Relaxed structures: Nb6Ni7

In Nb6Ni7, every Ni atom was replaced by Pd, Pt or Au. Each began in the structure of Nb6Ni7, and the atoms and the lattice relaxed within its symmetry.

Nb6Ni7 (R-3m), relaxed in r2SCAN:
{"group": "R-3m", "cell": {"a": 4.845, "c": 26.235}, "sites": [["Nb", "6c", 0, 0, 0.169], ["Nb", "6c", 0, 0, 0.344], ["Nb", "6c", 0, 0, 0.4507], ["Ni", "3a", 0, 0, 0], ["Ni", "18h", 0.0011, 0.5005, 0.5909]]}

Nb6Ni7 (R-3m), relaxed in PBEsol:
{"group": "R-3m", "cell": {"a": 4.818, "c": 26.073}, "sites": [["Nb", "6c", 0, 0, 0.1689], ["Nb", "6c", 0, 0, 0.3444], ["Nb", "6c", 0, 0, 0.4508], ["Ni", "3a", 0, 0, 0], ["Ni", "18h", 0.0005, 0.5003, 0.5908]]}

Nb6Ni7 (R-3m), relaxed in r2SCAN+rVV10:
{"group": "R-3m", "cell": {"a": 4.83, "c": 26.162}, "sites": [["Nb", "6c", 0, 0, 0.169], ["Nb", "6c", 0, 0, 0.3441], ["Nb", "6c", 0, 0, 0.4507], ["Ni", "3a", 0, 0, 0], ["Ni", "18h", 0.0011, 0.5005, 0.5909]]}

Nb6Ni7 (R-3m), relaxed in HSE03:
{"group": "R-3m", "cell": {"a": 4.839, "c": 26.189}, "sites": [["Nb", "6c", 0, 0, 0.1697], ["Nb", "6c", 0, 0, 0.342], ["Nb", "6c", 0, 0, 0.4505], ["Ni", "3a", 0, 0, 0], ["Ni", "18h", 0.001, 0.5005, 0.5903]]}

Nb6Pd7 (R-3m), relaxed in PBEsol:
{"group": "R-3m", "cell": {"a": 5.152, "c": 27.182}, "sites": [["Nb", "6c", 0, 0, 0.1679], ["Nb", "6c", 0, 0, 0.3467], ["Nb", "6c", 0, 0, 0.4539], ["Pd", "3a", 0, 0, 0], ["Pd", "18h", 0.002, 0.501, 0.4128]]}

Nb6Pd7 (R-3m), relaxed in r2SCAN+rVV10:
{"group": "R-3m", "cell": {"a": 5.171, "c": 27.298}, "sites": [["Nb", "6c", 0, 0, 0.168], ["Nb", "6c", 0, 0, 0.3467], ["Nb", "6c", 0, 0, 0.4541], ["Pd", "3a", 0, 0, 0], ["Pd", "18h", 0.002, 0.501, 0.4127]]}

Nb6Pt7 (R-3m), relaxed in r2SCAN+rVV10:
{"group": "R-3m", "cell": {"a": 5.203, "c": 27.463}, "sites": [["Nb", "6c", 0, 0, 0.1673], ["Nb", "6c", 0, 0, 0.3474], ["Nb", "6c", 0, 0, 0.4536], ["Pt", "3a", 0, 0, 0], ["Pt", "18h", 0.001, 0.5005, 0.4138]]}

Nb6Au7 (R-3m), unstable to distortion according to a learned potential, relaxed in PBEsol:
{"group": "R-3m", "cell": {"a": 5.312, "c": 27.873}, "sites": [["Au", "3a", 0, 0, 0], ["Au", "18h", 0.0037, 0.5018, 0.4132], ["Nb", "6c", 0, 0, 0.1683], ["Nb", "6c", 0, 0, 0.3492], ["Nb", "6c", 0, 0, 0.4569]]}

Nb6Au7 (R-3m), unstable to distortion according to a learned potential, relaxed in r2SCAN+rVV10:
{"group": "R-3m", "cell": {"a": 5.329, "c": 28.024}, "sites": [["Au", "3a", 0, 0, 0], ["Au", "18h", 0.0035, 0.5018, 0.4131], ["Nb", "6c", 0, 0, 0.1685], ["Nb", "6c", 0, 0, 0.3488], ["Nb", "6c", 0, 0, 0.457]]}

Nb6Au7 (R-3m), unstable to distortion according to a learned potential, relaxed in HSE03:
{"group": "R-3m", "cell": {"a": 5.34, "c": 28.111}, "sites": [["Au", "3a", 0, 0, 0], ["Au", "18h", 0.0036, 0.5018, 0.4131], ["Nb", "6c", 0, 0, 0.1689], ["Nb", "6c", 0, 0, 0.3483], ["Nb", "6c", 0, 0, 0.4575]]}

Nb6Au7 (R-3m), held on the lattice of Nb6Ni7, relaxed in r2SCAN:
{"group": "R-3m", "cell": {"a": 4.845, "c": 26.236}, "sites": [["Au", "3a", 0, 0, 0], ["Au", "18h", 0.0033, 0.5016, 0.4125], ["Nb", "6c", 0, 0, 0.1676], ["Nb", "6c", 0, 0, 0.35], ["Nb", "6c", 0, 0, 0.4574]]}

Nb6Au7 (R-3m), held on the lattice of Nb6Ni7, relaxed in PBEsol:
{"group": "R-3m", "cell": {"a": 4.818, "c": 26.072}, "sites": [["Au", "3a", 0, 0, 0], ["Au", "18h", 0.0033, 0.5017, 0.4126], ["Nb", "6c", 0, 0, 0.1674], ["Nb", "6c", 0, 0, 0.3502], ["Nb", "6c", 0, 0, 0.4572]]}

Nb6Au7 (R-3m), held on the lattice of Nb6Ni7, relaxed in r2SCAN+rVV10:
{"group": "R-3m", "cell": {"a": 4.83, "c": 26.162}, "sites": [["Au", "3a", 0, 0, 0], ["Au", "18h", 0.0033, 0.5016, 0.4125], ["Nb", "6c", 0, 0, 0.1675], ["Nb", "6c", 0, 0, 0.35], ["Nb", "6c", 0, 0, 0.4573]]}
